Computed properties of LuIn2Ga2N5 (Imm2)

LuIn2Ga2N5 was built from ScIn2Ga2N5 (Imm2; itself made from InN by substitution) by replacing Sc by Lu.

The geometry is from r2SCAN (our DFT code, 500 eV cutoff) under symmetry constraints. Values from the hybrid HSE06 (our DFT code) follow a separate relaxation.

Computing times, on virtual CPUs of a shared AMD EPYC server
Method | k-points | One run
r2SCAN (our DFT code) | 7×7×7 | 2.2 min on 1 CPU
r2SCAN+D3(BJ)-ATM+SOC (our DFT code) | 7×7×7 | 2.1 min on 2 CPUs
B1WC (VASP) | 4×4×4 | not given
HSE06 (our DFT code) | 5×5×5 | 91 s on 2 CPUs
One run is the wall time to compute the 10-atom cell from scratch, at fixed geometry with those k-points, plus any analysis of its bands, orbitals and charges, which differs between methods. Semilocal runs correct the energies, forces and stresses of HSE06 (our DFT code) for a coarse k-mesh, and a single run's time leaves them out.

For the thermal conductivity, force constants were fitted to randomly displaced supercells, with k-meshes of their own, for the phonons' Boltzmann equation with three-phonon, four-phonon and isotope scattering. The crystal is perfect, ordered and at its 0 K volume, and conduction and scattering by electrons are left out. With r2SCAN or PBEsol, half of about 90 measured crystals came within a fifth and nine in ten within a factor of 2, not counting the softest and most anharmonic, for which no value is given. A random alloy can conduct several times less than an ordered one, and tens of times less if its masses differ widely. A learned potential lacks long-range dipole forces, and is typically 10 to 25% from DFT. The HSE06 k-mesh is coarse, which can put its gap about 0.05 eV off.

data_LuIn2Ga2N5
_symmetry_space_group_name_H-M 'Imm2'
_symmetry_Int_Tables_number 44
_cell_length_a 3.402
_cell_length_b 3.409
_cell_length_c 24.13
_cell_angle_alpha 90
_cell_angle_beta 90
_cell_angle_gamma 90
loop_
_atom_site_label
_atom_site_fract_x
_atom_site_fract_y
_atom_site_fract_z
N1 0 0.5 0.3493
N2 0.5 0 0.24
N3 0 0.5 0.155
N4 0.5 0 0.0463
N5 0.5 0 0.4599
Lu1 0 0 0.4042
Ga1 0 0 0.0033
Ga2 0 0 0.1974
In1 0 0 0.7943
In2 0 0 0.6004

Property | r2SCAN | HSE06
Band gap (eV) | 0.87 | 1.57
Formation energy (eV/atom) | −0.572 | −0.427
Volume per atom (Å³) | 13.99 | 13.99
Mean lattice thermal conductivity at 300 K (W/(m K)) | 40.7 | n/a

In r2SCAN the gap is indirect; the valence edge is mainly N p. BEEF-vdW typically makes a semiconductor's gap 0.9 eV too narrow. BEEF-vdW in the program VASP disagrees on the band gap, giving 0.43 eV. Local-orbital PBEsol in the program CP2K disagrees on the band gap, giving 0.46 eV.

At 0 K, r2SCAN finds no imaginary vibration at the zone centre.